Crystal record: RuFeCS (Pmn21)

The starting structure is that of FeP (Pnma), with half of the Fe replaced by Ru and P replaced by equal parts of C and S in one ordered arrangement.

Method
The geometry is from PBEsol (420 eV cutoff) under symmetry constraints. Single-point runs followed with the hybrid HSE06.

Computing times, on virtual CPUs of a shared Intel Xeon (Granite Rapids) server
Method | k-points | One run
PBEsol | 13×7×7 | 1.7 min on 6 CPUs
HSE06 | 7×4×4 | 10 min on 6 CPUs
One run is the wall time to compute the 8-atom cell from scratch, at fixed geometry with those k-points, plus any analysis of its bands, orbitals and charges, which differs between methods.

A machine-learned potential finds that this structure, once disturbed, distorts and gains at least 147 meV per atom. The density of states is a broadened average over interpolated bands, and can be 20% or more from the value at the Fermi level itself. The formation energy's elemental references include diamond-cubic C and the S8 molecule. Bulk RuFeCS was computed with parallel spins. At its relaxed geometry under PBEsol, the lower of two antiparallel starts ends within 15 meV per magnetic atom, so the true order is left open.

Structure
The crystal is orthorhombic, Pmn21 (No. 31), with a = 2.876 Å, b = 5.490 Å, c = 5.438 Å. Its sites are C 2a (0, 0.955, 0.434); S 2a (0, 0.481, 0.063); Fe 2a (0, 0.267, 0.719); Ru 2a (0, 0.822, 0.785).

Properties
Method | Formation energy (eV/atom) | Spin moment per atom (μB) | Volume per atom (Å³) | Density of states at E_F (states/eV per atom)
PBEsol | 0.192 | 0.16 | 10.73 | 0.69
HSE06 | n/a | 0.59 | n/a | n/a

It has no band gap in PBEsol, and the states at the Fermi level are mainly Fe d and Ru d. The machine-learned potential MACE-MPA-0 has no result, as it relaxes the parent to another structure.

Stability
In PBEsol it is unstable against its elements.